ZrMoSn2S4Se4 (P3m1)

ZrMoSn2S4Se4 was modelled from HfSnS2Se2 (P3m1; itself made from SnS2 by substitution) by making a 1 + 1 superlattice of Hf and Zr (0001) planes (on the ordered crystal's own axes), then replacing Hf by Mo.

VASP relaxed the cell in rev-vdW-DF2, with PBE PAW potentials (S, Se, Zr_sv, Mo_sv, Sn_d), a 500 eV cutoff, Gaussian smearing of 0.1 eV. That geometry also served for LAK (VASP).

Computing times, on virtual CPUs of a shared server
Method | k-points | One run
rev-vdW-DF2 (VASP) | 9×9×1 | 2.5 min on 8 CPUs
LAK (VASP) | 9×9×1 | 21 min on 2 CPUs
HSE06 (VASP) | 5×5×1 | 8.6 min on 8 CPUs
One run is the wall time to compute the 12-atom cell from scratch, at fixed geometry with those k-points, plus any analysis of its bands, orbitals and charges, which differs between methods.

The density of states is a broadened average over interpolated bands, and can be 20% or more from the value at the Fermi level itself. The formation energy's elemental references include the S8 molecule.

data_ZrMoSn2S4Se4
_symmetry_space_group_name_H-M 'P3m1'
_symmetry_Int_Tables_number 156
_cell_length_a 3.662
_cell_length_b 3.662
_cell_length_c 24.055
_cell_angle_alpha 90
_cell_angle_beta 90
_cell_angle_gamma 120
loop_
_atom_site_label
_atom_site_fract_x
_atom_site_fract_y
_atom_site_fract_z
S1 0.6667 0.3333 0.3764
S2 0.6667 0.3333 0.8799
S3 0 0 0.4976
S4 0 0 0.9917
Se1 0.3333 0.6667 0.1141
Se2 0.3333 0.6667 0.6248
Se3 0 0 0.2525
Se4 0 0 0.7632
Sn1 0.6667 0.3333 0.1832
Sn2 0.6667 0.3333 0.6939
Zr1 0.3333 0.6667 0.4369
Mo1 0.3333 0.6667 0.9357

Method | Formation energy (eV/atom) | Volume per atom (Å³) | Density of states within 0.4 eV of E_F (states/eV per atom)
rev-vdW-DF2 | −0.679 | 23.28 | 0.40
LAK | n/a | n/a | 0.33

It has no band gap in rev-vdW-DF2.